Relaxed structures: ScNbO4

The crystal structure of ScNbO4 was changed from P-4m2 to I41/a or C2/c. The composition was held, and the atoms and the lattice relaxed within each structure's symmetry.

ScNbO4 (P-4m2), unstable to distortion according to a learned potential, relaxed in SCAN+rVV10 (VASP):
{"group": "P-4m2", "cell": {"a": 3.487, "c": 5.17}, "sites": [["Nb", "1a", 0, 0, 0], ["O", "2g", 0, 0.5, 0.2927], ["O", "2g", 0, 0.5, 0.8229], ["Sc", "1c", 0.5, 0.5, 0.5]]}

ScNbO4 (P-4m2), unstable to distortion according to a learned potential, relaxed in HSE06 (VASP):
{"group": "P-4m2", "cell": {"a": 3.479, "c": 5.191}, "sites": [["Nb", "1a", 0, 0, 0], ["O", "2g", 0, 0.5, 0.2934], ["O", "2g", 0, 0.5, 0.8266], ["Sc", "1c", 0.5, 0.5, 0.5]]}

ScNbO4 (I41/a), relaxed in SCAN+rVV10 (VASP):
{"group": "I4_1/a", "origin": 2, "cell": {"a": 4.986, "c": 10.462}, "sites": [["Nb", "4b", 0, 0.25, 0.625], ["O", "16f", 0.2001, 0.0049, 0.283], ["Sc", "4a", 0, 0.25, 0.125]]}

ScNbO4 (C2/c), relaxed in r2SCAN (VASP):
{"group": "C2/c", "cell": {"a": 6.866, "b": 10.561, "c": 4.961, "beta": 132.73}, "sites": [["Nb", "4e", 0, 0.3879, 0.25], ["O", "8f", 0.1805, 0.2862, 0.1737], ["O", "8f", 0.2465, 0.0329, 0.2776], ["Sc", "4e", 0, 0.1284, 0.75]]}

ScNbO4 (C2/c), relaxed in SCAN+rVV10 (VASP):
{"group": "C2/c", "cell": {"a": 6.879, "b": 10.497, "c": 4.95, "beta": 133.11}, "sites": [["Nb", "4e", 0, 0.3859, 0.25], ["O", "8f", 0.1836, 0.2851, 0.1771], ["O", "8f", 0.2462, 0.0324, 0.28], ["Sc", "4e", 0, 0.1284, 0.75]]}
